Relaxed structures: In3Ga2As2Sb3

One point defect at a time was put into In3Ga2As2Sb3: Ga vacancy (site 1 of 2); As vacancy (next to 4 Ga). The perfect cell has 30 atoms. Its lattice was held, and the atoms relaxed.

In3Ga2As2Sb3 (Imm2), relaxed in r2SCAN:
{"group": "Imm2", "cell": {"a": 4.392, "b": 4.395, "c": 31.053}, "sites": [["As", "2b", 0, 0.5, 0.654], ["As", "2b", 0, 0.5, 0.8485], ["Ga", "2a", 0, 0, 0.3909], ["Ga", "2a", 0, 0, 0.8063], ["In", "2a", 0, 0, 0.2025], ["In", "2a", 0, 0, 0.6057], ["In", "2a", 0, 0, 0.9948], ["Sb", "2b", 0, 0.5, 0.05], ["Sb", "2b", 0, 0.5, 0.2581], ["Sb", "2b", 0, 0.5, 0.4391]]}

In3Ga2As2Sb3 (Imm2), relaxed in PBEsol:
{"group": "Imm2", "cell": {"a": 4.381, "b": 4.384, "c": 30.824}, "sites": [["As", "2b", 0, 0.5, 0.654], ["As", "2b", 0, 0.5, 0.8486], ["Ga", "2a", 0, 0, 0.3908], ["Ga", "2a", 0, 0, 0.8064], ["In", "2a", 0, 0, 0.2025], ["In", "2a", 0, 0, 0.6057], ["In", "2a", 0, 0, 0.9948], ["Sb", "2b", 0, 0.5, 0.05], ["Sb", "2b", 0, 0.5, 0.2581], ["Sb", "2b", 0, 0.5, 0.4391]]}

A neutral Ga vacancy (site 1 of 2) in In3Ga2As2Sb3 (Imm2), 30-atom cell, relaxed in r2SCAN:
29
Lattice="4.3923 4.3951 0 8.7847 -4.3951 0 -2.1962 -2.1975 -15.5267" pbc="T T T"
Sb 6.589 -4.395 -13.991
Sb 2.201 0.015 -13.977
Sb 6.584 -0.015 -13.977
In 4.401 -4.402 -12.216
In 8.776 -4.388 -12.216
In 4.392 0 -12.198
As 0.035 -2.188 -10.687
As 4.357 -2.207 -10.687
As 8.785 -2.198 -10.684
In 6.561 -2.099 -9.173
In 2.224 2.099 -9.173
In 2.196 -2.198 -9.058
Sb 6.589 -4.395 -7.514
Sb 2.474 0.019 -7.246
Sb 6.311 -0.019 -7.246
Ga 0.067 0.044 -6.048
Ga 8.718 -0.044 -6.048
As 4.386 -2.283 -4.841
As 4.399 2.283 -4.841
As 8.785 -2.198 -4.72
Ga 6.589 2.198 -3.554
Ga 6.536 -2.206 -3.492
Ga 2.249 2.206 -3.492
Sb 2.224 -0.007 -1.985
Sb 6.561 0.007 -1.985
Sb 10.981 0 -1.943
In 0.029 0.003 -0.216
In 4.392 0 -0.173
In 8.755 -0.003 -0.216

A neutral Ga vacancy (site 1 of 2) in In3Ga2As2Sb3 (Imm2), 30-atom cell, relaxed in PBEsol:
29
Lattice="4.3806 4.3835 0 8.7612 -4.3835 0 -2.1903 -2.1918 -15.4118" pbc="T T T"
Sb 6.571 -4.384 -13.887
Sb 2.193 0.017 -13.874
Sb 6.568 -0.017 -13.874
In 4.391 -4.394 -12.116
In 8.751 -4.373 -12.116
In 4.381 0 -12.1
As 0.047 -2.181 -10.588
As 4.333 -2.203 -10.588
As 8.761 -2.192 -10.576
In 6.532 -2.074 -9.086
In 2.229 2.074 -9.086
In 2.19 -2.192 -8.943
Sb 6.571 -4.384 -7.446
Sb 2.572 0.024 -7.118
Sb 6.189 -0.024 -7.118
Ga 0.097 0.034 -6.015
Ga 8.664 -0.034 -6.015
As 4.366 -2.216 -4.87
As 4.395 2.216 -4.87
As 8.761 -2.192 -4.695
Ga 6.571 2.192 -3.559
Ga 6.504 -2.197 -3.494
Ga 2.257 2.197 -3.494
Sb 2.214 -0.01 -1.987
Sb 6.547 0.01 -1.987
Sb 10.952 0 -1.954
In 0.024 0.005 -0.225
In 4.381 0 -0.183
In 8.737 -0.005 -0.225

A neutral As vacancy (next to 4 Ga) in In3Ga2As2Sb3 (Imm2), 30-atom cell, relaxed in r2SCAN:
29
Lattice="4.3923 4.3951 0 8.7847 -4.3951 0 -2.1962 -2.1975 -15.5267" pbc="T T T"
Sb 6.566 -4.45 -13.982
Sb 6.578 -0.075 -14.002
Sb 2.152 -0.001 -13.949
In 4.372 -0.024 -12.255
In 4.362 -4.384 -12.237
In 8.73 -4.378 -12.21
As -0.033 -2.209 -10.743
As 4.312 -2.189 -10.705
As 8.699 -2.169 -10.692
In 2.118 -2.225 -9.17
In 10.945 -2.23 -9.249
In 6.481 -2.069 -9.161
Sb 6.422 -4.382 -7.541
Sb 2.178 -0.002 -7.433
Sb 6.344 0.082 -7.31
Ga 8.66 -3.781 -6.381
Ga 8.643 0.055 -5.976
Ga 4.143 0.311 -5.539
As 4.472 -2.172 -4.71
As 8.798 -2.099 -4.659
Ga 2.503 1.959 -3.847
Ga 6.627 -2.317 -3.4
Ga 7.184 2.084 -2.985
Sb 11.05 -0.231 -2.077
Sb 2.172 -0.002 -1.945
Sb 6.58 -0.153 -1.821
In 8.91 -0.092 -0.222
In 4.341 4.343 -0.21
In 4.329 -0.014 -0.122

A neutral As vacancy (next to 4 Ga) in In3Ga2As2Sb3 (Imm2), 30-atom cell, relaxed in PBEsol:
29
Lattice="4.3806 4.3835 0 8.7612 -4.3835 0 -2.1903 -2.1918 -15.4118" pbc="T T T"
Sb 6.546 -4.437 -13.885
Sb 6.569 -0.08 -13.911
Sb 2.147 -0.001 -13.846
In 4.369 -0.03 -12.168
In 4.351 -4.369 -12.144
In 8.704 -4.359 -12.116
As -0.035 -2.203 -10.67
As 4.302 -2.185 -10.619
As 8.667 -2.156 -10.603
In 2.152 2.152 -9.18
In 2.108 -2.243 -9.106
In 6.459 -2.067 -9.07
Sb 6.399 -4.382 -7.473
Sb 2.177 -0.019 -7.384
Sb 6.298 0.082 -7.224
Ga 8.642 -3.756 -6.335
Ga 8.611 0.069 -5.92
Ga 4.102 0.327 -5.494
As 4.493 -2.133 -4.686
As 8.812 -2.075 -4.606
Ga 2.532 1.929 -3.84
Ga 6.635 -2.318 -3.372
Ga 7.203 2.089 -2.944
Sb 11.015 -0.262 -2.092
Sb 2.142 0.011 -1.937
Sb 6.549 -0.152 -1.815
In 8.879 -0.095 -0.241
In 13.063 -0.052 -0.21
In 4.297 -0.013 -0.129
